Relaxed structures: Bi3SbSe3Te3

Shear strain was applied to Bi3SbSe3Te3 between [11-20] and [1-100]. The strain is the decrease of the right angle between them, in hundredths of a radian. Indices refer to the conventional cell of the ordered crystal (R3m). Only the atoms relaxed in the strained cells.

Bi3SbSe3Te3 (R3m), +1.5% shear strain between [11-20] and [1-100], relaxed in PBE+D3(BJ):
10
Lattice="2.1455 3.6843 0 4.236 0.0318 0 -2.1088 1.2069 -19.4536" pbc="T T T"
Bi 2.151 3.684 -17.646
Te 0.035 2.446 -15.855
Se 2.11 1.239 -13.329
Bi 2.135 3.684 -11.785
Te 4.254 2.477 -9.722
Sb 2.137 1.239 -7.699
Te 2.163 3.684 -5.988
Se 4.24 2.477 -3.481
Bi 2.12 1.238 -1.931
Se 2.146 3.684 -0.106

Bi3SbSe3Te3 (R3m), +3% shear strain between [11-20] and [1-100], relaxed in PBE+D3(BJ):
10
Lattice="2.173 3.7002 0 4.236 0.0635 0 -2.0996 1.191 -19.4536" pbc="T T T"
Bi 2.185 3.701 -17.646
Te 0.07 2.446 -15.856
Se 2.101 1.254 -13.329
Bi 2.151 3.7 -11.785
Te 4.272 2.509 -9.722
Sb 2.156 1.256 -7.7
Te 2.208 3.701 -5.989
Se 4.243 2.509 -3.48
Bi 2.122 1.254 -1.931
Se 2.174 3.7 -0.105

Bi3SbSe3Te3 (R3m), +4.5% shear strain between [11-20] and [1-100], relaxed in PBE+D3(BJ):
10
Lattice="2.2005 3.7161 0 4.236 0.0953 0 -2.0905 1.1752 -19.4536" pbc="T T T"
Bi 2.217 3.718 -17.646
Te 0.104 2.447 -15.856
Se 2.093 1.27 -13.328
Bi 2.169 3.715 -11.785
Te 4.291 2.541 -9.722
Sb 2.177 1.273 -7.701
Te 2.255 3.717 -5.991
Se 4.245 2.54 -3.477
Bi 2.123 1.268 -1.93
Se 2.201 3.716 -0.104
